In4SnSb2Se (I-42m)

In4SnSb2Se was derived from Ga4SnSb2Se (I-42m) by replacing Ga by In.

Structure relaxed by r2SCAN in the program VASP. Relaxed separately: the hybrid HSE06 (VASP), PBEsol (VASP) and the machine-learned potential MACE-MPA-0.

Computing times, on virtual CPUs of a shared AMD EPYC server
Method | k-points | One run
r2SCAN (VASP) | 6×6×6 | 4.5 min on 4 CPUs
PBEsol (VASP) | 6×6×6 | 3.1 min on 2 CPUs
SCAN+rVV10 (VASP) | 6×6×6 | 14 min on 2 CPUs
SCAN (VASP) | 6×6×6 | 15 min on 2 CPUs
HSE12s (VASP) | 3×3×3 | 8.8 min on 8 CPUs
HSE06 (VASP) | 3×3×3 | 7.3 min on 16 CPUs
MACE-MPA-0 | n/a | under 1 s on 1 CPU
One run is the wall time to compute the 8-atom cell from scratch, at fixed geometry with those k-points, plus any analysis of its bands, orbitals and charges, which differs between methods. Semilocal runs correct the energies, forces and stresses of HSE12s (VASP) and HSE06 (VASP) for a coarse k-mesh, and a single run's time leaves them out.

Spin-orbit coupling is left out of the properties listed below, though the crystal holds Sb. The HSE06 k-mesh is coarse, which can put its gap about 0.1 eV off.

Property | r2SCAN | HSE06 | PBEsol | MACE-MPA-0
Band gap (eV) | 0.00 | 0.19 | 0.00 | n/a
Formation energy (eV/atom) | −0.273 | −0.246 | −0.120 | −0.177
Volume per atom (Å³) | 34.23 | 34.00 | 33.65 | 34.75
Bulk modulus (GPa) | 42 | n/a | n/a | 40
Shear modulus (GPa) | 20 | n/a | n/a | 15
Debye temperature from elasticity (K) | 196 | n/a | n/a | 173
Highest TO phonon at Γ (cm⁻¹) | n/a | n/a | n/a | 179

It has no band gap in r2SCAN.

At 0 K, PBEsol in the program GPAW finds no imaginary vibration at the zone centre.

Tetragonal, I-42m (No. 121), with a = 6.480 Å, c = 13.046 Å
In 8i (0.251, 0.251, 0.1224)
Se 2b (0, 0, 1/2)
Sn 2a (0, 0, 0)
Sb 4d (0, 1/2, 1/4)